Relaxed structures: Ga4Al2As5Sb

In Ga4Al2As5Sb, every Al atom was replaced by B or In. Each began in the structure of Ga4Al2As5Sb, and the atoms and the lattice relaxed within its symmetry.

Ga4Al2As5Sb (P3m1), relaxed in r2SCAN:
{"group": "P3m1", "cell": {"a": 4.055, "c": 20.104}, "sites": [["Al", "1b", "1/3", "2/3", 0.3239], ["Al", "1c", "2/3", "1/3", 0.5094], ["As", "1b", "1/3", "2/3", 0.1211], ["As", "1b", "1/3", "2/3", 0.7951], ["As", "1c", "2/3", "1/3", 0.2844], ["As", "1c", "2/3", "1/3", 0.6319], ["As", "1c", "2/3", "1/3", 0.9581], ["Ga", "1b", "1/3", "2/3", 0.6725], ["Ga", "1b", "1/3", "2/3", 0.9984], ["Ga", "1c", "2/3", "1/3", 0.1616], ["Ga", "1c", "2/3", "1/3", 0.8354], ["Sb", "1b", "1/3", "2/3", 0.4562]]}

Ga4Al2As5Sb (P3m1), relaxed in PBEsol:
{"group": "P3m1", "cell": {"a": 4.048, "c": 20.067}, "sites": [["Al", "1b", "1/3", "2/3", 0.3234], ["Al", "1c", "2/3", "1/3", 0.51], ["As", "1b", "1/3", "2/3", 0.121], ["As", "1b", "1/3", "2/3", 0.7955], ["As", "1c", "2/3", "1/3", 0.284], ["As", "1c", "2/3", "1/3", 0.6325], ["As", "1c", "2/3", "1/3", 0.9583], ["Ga", "1b", "1/3", "2/3", 0.6728], ["Ga", "1b", "1/3", "2/3", 0.9981], ["Ga", "1c", "2/3", "1/3", 0.161], ["Ga", "1c", "2/3", "1/3", 0.8355], ["Sb", "1b", "1/3", "2/3", 0.4558]]}

Ga4B2As5Sb (P3m1), relaxed in PBEsol:
{"group": "P3m1", "cell": {"a": 3.828, "c": 19.14}, "sites": [["As", "1b", "1/3", "2/3", 0.1314], ["As", "1b", "1/3", "2/3", 0.7822], ["As", "1c", "2/3", "1/3", 0.3071], ["As", "1c", "2/3", "1/3", 0.6069], ["As", "1c", "2/3", "1/3", 0.9568], ["B", "1b", "1/3", "2/3", 0.3393], ["B", "1c", "2/3", "1/3", 0.4975], ["Ga", "1b", "1/3", "2/3", 0.0042], ["Ga", "1b", "1/3", "2/3", 0.6553], ["Ga", "1c", "2/3", "1/3", 0.1788], ["Ga", "1c", "2/3", "1/3", 0.8296], ["Sb", "1b", "1/3", "2/3", 0.4589]]}

Ga4In2As5Sb (P3m1), relaxed in r2SCAN:
{"group": "P3m1", "cell": {"a": 4.145, "c": 20.685}, "sites": [["As", "1b", "1/3", "2/3", 0.1151], ["As", "1b", "1/3", "2/3", 0.8009], ["As", "1c", "2/3", "1/3", 0.2713], ["As", "1c", "2/3", "1/3", 0.6441], ["As", "1c", "2/3", "1/3", 0.958], ["Ga", "1b", "1/3", "2/3", 0.6815], ["Ga", "1b", "1/3", "2/3", 0.9954], ["Ga", "1c", "2/3", "1/3", 0.1521], ["Ga", "1c", "2/3", "1/3", 0.8385], ["In", "1b", "1/3", "2/3", 0.3189], ["In", "1c", "2/3", "1/3", 0.5172], ["Sb", "1b", "1/3", "2/3", 0.4549]]}

Ga4In2As5Sb (P3m1), relaxed in PBEsol:
{"group": "P3m1", "cell": {"a": 4.135, "c": 20.607}, "sites": [["As", "1b", "1/3", "2/3", 0.1153], ["As", "1b", "1/3", "2/3", 0.801], ["As", "1c", "2/3", "1/3", 0.2715], ["As", "1c", "2/3", "1/3", 0.6442], ["As", "1c", "2/3", "1/3", 0.9581], ["Ga", "1b", "1/3", "2/3", 0.6813], ["Ga", "1b", "1/3", "2/3", 0.9952], ["Ga", "1c", "2/3", "1/3", 0.1519], ["Ga", "1c", "2/3", "1/3", 0.8383], ["In", "1b", "1/3", "2/3", 0.319], ["In", "1c", "2/3", "1/3", 0.5174], ["Sb", "1b", "1/3", "2/3", 0.4548]]}
